Relaxed structures: Cr2FeGaN

One point defect at a time was put into Cr2FeGaN: Fe-on-Cr antisite; Fe vacancy. The perfect cell has 30 atoms. Its lattice was held, and the atoms relaxed.

Cr2FeGaN (P4/mmm), spin-polarized, relaxed in r2SCAN+rVV10:
{"group": "P4/mmm", "cell": {"a": 3.948, "c": 3.738}, "sites": [["Cr", "2e", 0, 0.5, 0.5], ["Fe", "1a", 0, 0, 0], ["Ga", "1c", 0.5, 0.5, 0], ["N", "1b", 0, 0, 0.5]]}

A neutral Fe-on-Cr antisite in Cr2FeGaN (P4/mmm), 30-atom cell, spin-polarized, relaxed in PBEsol (doubtful):
{"group": "C2/m", "cell": {"a": 10.601, "b": 7.526, "c": 8.361, "beta": 108.03}, "sites": [["Cr", "2c", 0, 0, 0.5], ["Cr", "4g", 0, 0.2513, 0], ["Cr", "4i", 0.1667, 0, 0.1697], ["Cr", "4i", 0.1682, 0.5, 0.1683], ["Cr", "8j", 0.1672, 0.2521, 0.6664], ["Fe", "2d", 0, 0.5, 0.5], ["Fe", "4e", 0.25, 0.25, 0], ["Fe", "8j", 0.0829, 0.2505, 0.3336], ["Ga", "4i", 0.0824, 0.5, 0.8325], ["Ga", "4i", 0.0838, 0, 0.8326], ["Ga", "4i", 0.2496, 0.5, 0.4982], ["N", "4h", 0, 0.2518, 0.5], ["N", "8j", 0.1665, 0.2502, 0.1665]]}

A neutral Fe-on-Cr antisite in Cr2FeGaN (P4/mmm), 30-atom cell, spin-polarized, relaxed in r2SCAN+rVV10:
{"group": "C2/m", "cell": {"a": 10.874, "b": 7.897, "c": 8.454, "beta": 105.58}, "sites": [["Cr", "2c", 0, 0, 0.5], ["Cr", "4g", 0, 0.25, 0], ["Cr", "4i", 0.1653, 0.5, 0.1705], ["Cr", "4i", 0.1671, 0, 0.1589], ["Cr", "8j", 0.1655, 0.2494, 0.6672], ["Fe", "2d", 0, 0.5, 0.5], ["Fe", "4e", 0.25, 0.25, 0], ["Fe", "8j", 0.0854, 0.2559, 0.3355], ["Ga", "4i", 0.0818, 0, 0.8315], ["Ga", "4i", 0.0833, 0.5, 0.8336], ["Ga", "4i", 0.2493, 0, 0.4965], ["N", "4h", 0, 0.2545, 0.5], ["N", "8j", 0.1669, 0.2499, 0.1671]]}

A neutral Fe vacancy in Cr2FeGaN (P4/mmm), 30-atom cell, spin-polarized, relaxed in PBEsol (doubtful):
{"group": "C2/m", "cell": {"a": 10.601, "b": 7.526, "c": 8.361, "beta": 108.03}, "sites": [["Cr", "4f", 0.25, 0.25, 0.5], ["Cr", "4i", 0.0801, 0, 0.3358], ["Cr", "4i", 0.0822, 0.5, 0.3343], ["Cr", "4i", 0.2496, 0, 0.9961], ["Cr", "8j", 0.0838, 0.2479, 0.8308], ["Fe", "2b", 0, 0.5, 0], ["Fe", "4i", 0.1649, 0, 0.6693], ["Fe", "4i", 0.1696, 0.5, 0.6696], ["Ga", "4h", 0, 0.2515, 0.5], ["Ga", "8j", 0.1643, 0.2472, 0.1657], ["N", "4i", 0.0807, 0, 0.8386], ["N", "4i", 0.0842, 0.5, 0.8341], ["N", "4i", 0.2486, 0, 0.5009]]}

A neutral Fe vacancy in Cr2FeGaN (P4/mmm), 30-atom cell, spin-polarized, relaxed in r2SCAN+rVV10:
{"group": "C2/m", "cell": {"a": 10.874, "b": 7.897, "c": 8.454, "beta": 105.58}, "sites": [["Cr", "4f", 0.25, 0.25, 0.5], ["Cr", "4i", 0.0766, 0.5, 0.3417], ["Cr", "4i", 0.0786, 0, 0.3294], ["Cr", "4i", 0.2424, 0, 0.0017], ["Cr", "8j", 0.0807, 0.2471, 0.8429], ["Fe", "2b", 0, 0.5, 0], ["Fe", "4i", 0.1732, 0, 0.6769], ["Fe", "4i", 0.1808, 0.5, 0.6776], ["Ga", "4h", 0, 0.2444, 0.5], ["Ga", "8j", 0.1705, 0.2572, 0.1688], ["N", "4i", 0.08, 0, 0.8406], ["N", "4i", 0.0871, 0.5, 0.8343], ["N", "4i", 0.2479, 0, 0.5002]]}
